Computed properties of P3Cl14Br (I4/m)

The starting structure is Materials Project mp-29033.

Method
We optimised the atoms and lattice with plane-wave HSE06 in VASP, keeping the symmetry. For comparison we relaxed it with r2SCAN (VASP).

Computing times, on virtual CPUs of a shared Intel Xeon server
Method | k-points | One run
HSE06 (VASP) | 2×2×2 | 5.4 min on 6 CPUs
r2SCAN (VASP) | 4×4×4 | 4.4 min on 4 CPUs
SCAN+rVV10 (VASP) | 4×4×4 | 9.5 min on 2 CPUs
rSCAN (VASP) | 4×4×4 | 8.4 min on 2 CPUs
HSE12s (VASP) | 2×2×2 | 3 min on 8 CPUs
One run is the wall time to compute the 18-atom cell from scratch, at fixed geometry with those k-points, plus any analysis of its bands, orbitals and charges, which differs between methods. Semilocal runs correct the energies, forces and stresses of HSE06 (VASP) for a coarse k-mesh, and a single run's time leaves them out.

A machine-learned potential finds that this structure, once disturbed, distorts and gains at least 10 meV per atom. The formation energy's elemental references include the Br2 molecule and orthorhombic P. The HSE06 k-mesh is coarse, which can put its gap about 0.05 eV off.

Structure
The crystal is tetragonal (I4/m). Its primitive cell in fractional coordinates:
a, b, c = 8.963, 8.963, 8.963 Å; α, β, γ = 119.5°, 119.5°, 90.86°
P 0.0017 0.0017 0
P 0.2517 0.7517 0.5
P 0.7517 0.2517 0.5
Cl 0.8321 0.8321 0
Cl 0.1712 0.1712 0
Cl 0.9896 0.6311 0.2953
Cl 0.6943 0.9896 0.3586
Cl 0.3358 0.6943 0.7047
Cl 0.6311 0.3358 0.6414
Cl 0.6676 0.309 0.2953
Cl 0.3722 0.6676 0.3586
Cl 0.0137 0.3722 0.7047
Cl 0.309 0.0137 0.6414
Cl 0.2099 0.8881 0.0947
Cl 0.1152 0.2099 0.3217
Cl 0.7935 0.1152 0.9053
Cl 0.8881 0.7935 0.6783
Br 0.5017 0.5017 0

Properties
Band gap (eV): HSE06 gives 2.82, r2SCAN gives 2.10
Formation energy (eV/atom): HSE06 gives −0.634, r2SCAN gives −0.736
Volume per atom (Å³): HSE06 gives 28.50, r2SCAN gives 26.40
Harmonic-mean electron mass (m_e): HSE06 gives 0.668, r2SCAN gives 0.834

In HSE06 the gap is indirect; the conduction edge is mainly Cl p and P s. The machine-learned potential PET-OMAD-S+D3(BJ) disagrees on the volume per atom, giving 23.92 Å³. GLLB-SC in the program GPAW has no result, as it didn't converge within the allowed steps.

Experiment
A sample of this composition has been made, with a cell that fits I4 (Gates et al., 1995).

Stability
At 0 K, the machine-learned potential PET-OMAD-S+D3(BJ) finds a vibration that is very soft or unstable.